Trigonal Lu8O8H3F5 from first principles

Lu8O8H3F5 was modelled from HoOF (R-3m) by replacing Ho by Lu, then replacing 37.5% of the F by H in an ordered pattern.

The geometry is from HSE06 (420 eV cutoff) under symmetry constraints. Single-point runs followed with the hybrid DD-RSH-CAM+SOC. Values from r2SCAN follow a separate relaxation.

Computing times, on virtual CPUs of a shared AMD EPYC server
Method | k-points | One run
HSE06 | 4×4×4 | 75 s on 6 CPUs
r2SCAN | 4×4×4 | 1.8 min on 1 CPU
r2SCAN+rVV10 | 4×4×4 | 46 s on 2 CPUs
DD-RSH-CAM+SOC | 2×2×2 | 4.7 min on 6 CPUs
One run is the wall time to compute the 24-atom cell from scratch, at fixed geometry with those k-points, plus any analysis of its bands, orbitals and charges, which differs between methods. One run of DD-RSH-CAM+SOC leaves out the run for its permittivity.

The DD-RSH-CAM+SOC k-mesh misses a band edge, which was reached by a step of 0.21 eV along the r2SCAN bands. DD-RSH-CAM is a range-separated dielectric-dependent hybrid on PBE, with full exact exchange at short range and a share 1/ε∞ at long range. Its range is here the published mean, and isn't fitted. By the cell's electronic permittivity in r2SCAN, 1/ε∞ is 27.3%.

Property | HSE06 | r2SCAN | DD-RSH-CAM+SOC
Band gap (eV) | 5.75 | 4.70 | 7.29
Formation energy (eV/atom) | −3.351 | −3.498 | n/a
Volume per atom (Å³) | 12.33 | 12.18 | n/a
Harmonic-mean electron mass (m_e) | 1.611 | 1.665 | n/a
Harmonic-mean hole mass (m_e) | 1.56 | 1.71 | n/a

In HSE06 the gap is indirect.

At 0 K, PBEsol in a DFT program finds no imaginary vibration at the zone centre. Its HSE06 energy of mixing from LuOF and LuOH in the R-3m structure is +10 meV/atom.

data_Lu8O8H3F5
_symmetry_space_group_name_H-M 'R3m'
_symmetry_Int_Tables_number 160
_cell_length_a 7.435
_cell_length_b 7.435
_cell_length_c 18.547
_cell_angle_alpha 90
_cell_angle_beta 90
_cell_angle_gamma 120
loop_
_atom_site_label
_atom_site_fract_x
_atom_site_fract_y
_atom_site_fract_z
O1 0.3321 0.166 0.0463
O2 0 0 0.3804
O3 0.3312 0.1656 0.2873
O4 0 0 0.6222
H1 0.501 0.0019 0.1283
F1 0 0 0.1333
F2 0.1707 0.3414 0.2013
F3 0 0 0.8685
Lu1 0.0009 0.5005 0.2592
Lu2 0 0 0.259
Lu3 0.1678 0.3357 0.0756
Lu4 0 0 0.7425